Relaxed structures: AlGaB2N4

In AlGaB2N4, every Al atom was replaced by Sc, In or Sb. Each began in the structure of AlGaB2N4, and the atoms and the lattice relaxed within its symmetry.

AlGaB2N4 (Amm2), relaxed in MS2 (GPAW):
{"group": "Amm2", "cell": {"a": 2.81, "b": 5.621, "c": 8.427}, "sites": [["Al", "2a", 0, 0, 0.5006], ["B", "4e", 0.5, 0.2475, 0.25], ["Ga", "2a", 0, 0, 0.9993], ["N", "2b", 0.5, 0, 0.1538], ["N", "2b", 0.5, 0, 0.6447], ["N", "4d", 0, 0.2426, 0.3508]]}

AlGaB2N4 (Amm2), relaxed in LDA (CP2K):
{"group": "Amm2", "cell": {"a": 2.787, "b": 5.569, "c": 8.291}, "sites": [["Al", "2a", 0, 0, 0.5007], ["B", "4e", 0.5, 0.248, 0.25], ["Ga", "2a", 0, 0, 0.9993], ["N", "2b", 0.5, 0, 0.1511], ["N", "2b", 0.5, 0, 0.6445], ["N", "4d", 0, 0.2443, 0.3522]]}

ScGaB2N4 (Amm2), relaxed in LDA (CP2K):
{"group": "Amm2", "cell": {"a": 2.847, "b": 5.607, "c": 8.794}, "sites": [["B", "4e", 0.5, 0.2456, 0.7495], ["Ga", "2a", 0, 0, 0.9966], ["N", "2b", 0.5, 0, 0.1467], ["N", "2b", 0.5, 0, 0.6624], ["N", "4d", 0, 0.2496, 0.345], ["Sc", "2a", 0, 0, 0.5052]]}

InGaB2N4 (Amm2), relaxed in LDA (CP2K):
{"group": "Amm2", "cell": {"a": 2.855, "b": 5.751, "c": 8.839}, "sites": [["B", "4e", 0.5, 0.2406, 0.7509], ["Ga", "2a", 0, 0, 0.9992], ["In", "2a", 0, 0, 0.4998], ["N", "2b", 0.5, 0, 0.1474], ["N", "2b", 0.5, 0, 0.6666], ["N", "4d", 0, 0.2391, 0.8426]]}

SbGaB2N4 (Amm2), unstable to distortion according to a learned potential, relaxed in MS2 (GPAW):
{"group": "Amm2", "cell": {"a": 2.806, "b": 5.89, "c": 9.407}, "sites": [["B", "4e", 0.5, 0.2207, 0.7551], ["Ga", "2a", 0, 0, 0.0038], ["N", "2b", 0.5, 0, 0.1472], ["N", "2b", 0.5, 0, 0.6778], ["N", "4d", 0, 0.2344, 0.8392], ["Sb", "2a", 0, 0, 0.4826]]}

SbGaB2N4 (Amm2), unstable to distortion according to a learned potential, relaxed in LDA (CP2K):
{"group": "Amm2", "cell": {"a": 2.796, "b": 5.956, "c": 9.306}, "sites": [["B", "4e", 0.5, 0.2172, 0.7563], ["Ga", "2a", 0, 0, 0.0046], ["N", "2b", 0.5, 0, 0.1425], ["N", "2b", 0.5, 0, 0.6797], ["N", "4d", 0, 0.2295, 0.8397], ["Sb", "2a", 0, 0, 0.4811]]}

SbGaB2N4 (Amm2), held on the lattice of AlGaB2N4, relaxed in PBEsol (VASP):
{"group": "Amm2", "cell": {"a": 2.805, "b": 5.604, "c": 8.353}, "sites": [["B", "4e", 0.5, 0.2448, 0.7515], ["Ga", "2a", 0, 0, 0.9998], ["N", "2b", 0.5, 0, 0.1482], ["N", "2b", 0.5, 0, 0.6819], ["N", "4d", 0, 0.236, 0.8363], ["Sb", "2a", 0, 0, 0.4945]]}

SbGaB2N4 (Amm2), held on the lattice of AlGaB2N4, relaxed in LDA (CP2K):
{"group": "Amm2", "cell": {"a": 2.787, "b": 5.569, "c": 8.291}, "sites": [["B", "4e", 0.5, 0.2449, 0.7513], ["Ga", "2a", 0, 0, 0.9994], ["N", "2b", 0.5, 0, 0.1482], ["N", "2b", 0.5, 0, 0.6836], ["N", "4d", 0, 0.2363, 0.8359], ["Sb", "2a", 0, 0, 0.4943]]}
